Crystal record: RuCu5 (P4/mmm)

This crystal was built from AgCu5 (P4/mmm) by replacing Ag by Pt, then replacing Pt by Ru.

The geometry is from r2SCAN (our DFT code, 500 eV cutoff) under symmetry constraints. Single-point runs followed with RPA@r2SCAN (VASP). Values from the hybrid HSE06 (our DFT code) and PBEsol (our DFT code) follow a separate relaxation.

Computing times, on virtual CPUs of a shared AMD EPYC server
Method | k-points | One run
r2SCAN (our DFT code) | 14×14×4 | 56 s on 1 CPU
r2SCAN (GPAW) | 14×14×4 | not given
PBEsol (our DFT code) | 14×14×4 | 34 s on 1 CPU
r2SCAN+SOC (our DFT code) | 14×14×4 | 79 s on 2 CPUs
HSE06 (our DFT code) | 11×11×3 | 54 s on 4 CPUs
RPA@r2SCAN (VASP) | n/a | not given
One run is the wall time to compute the 6-atom cell from scratch, at fixed geometry with those k-points, plus any analysis of its bands, orbitals and charges, which differs between methods. The RPA's time for a cell covers about twenty starts of its program, on the primitive cell and several k-meshes, which count as one run.

The RPA's numerical error is about 5 meV per atom in a crystal with a clear gap and 15 in one without, or at times three times that, so it doesn't resolve smaller differences. HSE06 tends to make a metal's bands too wide and its moments too large, so a GGA is often nearer to measurement. The density of states is a broadened average over interpolated bands, and can be 20% or more from the value at the Fermi level itself.

The crystal is tetragonal (P4/mmm). Its primitive cell in extended XYZ format, in Å:
6
Lattice="2.539 0 0 0 2.539 0 0 0 11.0445" pbc="T T T"
Cu 0 0 0
Cu 0 0 3.563
Cu 0 0 7.481
Cu 1.27 1.27 1.77
Cu 1.27 1.27 9.274
Ru 1.27 1.27 5.522

Property | Method and value
Formation energy (eV/atom) | r2SCAN gives 0.119, HSE06 gives 0.135, PBEsol gives 0.122, RPA@r2SCAN gives 0.112
Volume per atom (Å³) | r2SCAN gives 11.87, HSE06 gives 12.20, PBEsol gives 11.73
Bulk modulus (GPa) | PBEsol gives 192
Density of states at E_F (states/eV per atom) | r2SCAN gives 0.59, HSE06 gives 0.36, PBEsol gives 0.62
Shear modulus (GPa) | PBEsol gives 64
Debye temperature from elasticity (K) | PBEsol gives 376
Highest phonon at Γ (cm⁻¹) | PBEsol gives 259

It has no band gap in r2SCAN, and the states at the Fermi level are mainly Ru d and Cu d. It has none in HSE06 either.

At 0 K, PBEsol finds no imaginary vibration at the zone centre. In r2SCAN it is unstable against its elements.